Computed properties of Nb3Cr (P4/mmm)

Nb3Cr was built from Ta3Cr (P4/mmm) by replacing Ta by Nb.

The geometry is from r2SCAN (our DFT code, 500 eV cutoff) under symmetry constraints. Single-point runs followed with RPA@r2SCAN (VASP). Values from the hybrid HSE06 (our DFT code) and PBEsol (our DFT code) follow a separate relaxation.

Computing times, on virtual CPUs of a shared AMD EPYC server
Method | k-points | One run
r2SCAN (our DFT code) | 13×13×6 | 42 s on 1 CPU
r2SCAN (VASP) | 13×13×6 | not given
PBEsol (our DFT code) | 13×13×6 | 25 s on 1 CPU
r2SCAN+SOC (VASP) | 13×13×6 | not given
r2SCAN (our DFT code, second run) | 13×13×6 | 25 s on 1 CPU
HSE06 (our DFT code) | 11×11×5 | 34 s on 4 CPUs
HISS (our DFT code) | 11×11×5 | 35 s on 4 CPUs
RPA@r2SCAN (VASP) | n/a | not given
One run is the wall time to compute the 4-atom cell from scratch, at fixed geometry with those k-points, plus any analysis of its bands, orbitals and charges, which differs between methods. The RPA's time for a cell covers about twenty starts of its program, on the primitive cell and several k-meshes, which count as one run.

The properties listed below are for a state with no moment on Cr. The RPA's numerical error is about 5 meV per atom in a crystal with a clear gap and 15 in one without, or at times three times that, so it doesn't resolve smaller differences. Its formation energies count from magnetic elements whose own energies can be 0.1 to 0.2 eV per atom off. HSE06 tends to make a metal's bands too wide and its moments too large, so a GGA is often nearer to measurement. The density of states is a broadened average over interpolated bands, and can be 20% or more from the value at the Fermi level itself.

Property | Method and value
Formation energy (eV/atom) | r2SCAN gives 0.125, HSE06 gives 0.296, PBEsol gives 0.058, RPA@r2SCAN gives 0.051
Volume per atom (Å³) | r2SCAN gives 16.34, HSE06 gives 16.20, PBEsol gives 15.91
Bulk modulus (GPa) | HSE06 gives 189, PBEsol gives 197
Density of states at E_F (states/eV per atom) | r2SCAN gives 1.13, HSE06 gives 0.83, PBEsol gives 1.11
Shear modulus (GPa) | PBEsol gives 35
Debye temperature from elasticity (K) | PBEsol gives 270

It has no band gap in r2SCAN, and the states at the Fermi level are mainly Nb d and Cr d. It has none in HSE06 or HISS either.

At 0 K, r2SCAN finds no imaginary vibration at the zone centre, though the machine-learned potential SevenNet-l3i5 finds almost no stiffness against one strain. In r2SCAN it is unstable against its elements.

The crystal is tetragonal (P4/mmm). Its primitive cell in POSCAR format:
Nb3Cr
1.0
0 0 3.1711
-3.1711 0 0
0 -6.4991 0
Cr Nb
1 3
Direct
0 0 0.5
0 0 0
0.5 0.5 0.2677
0.5 0.5 0.7323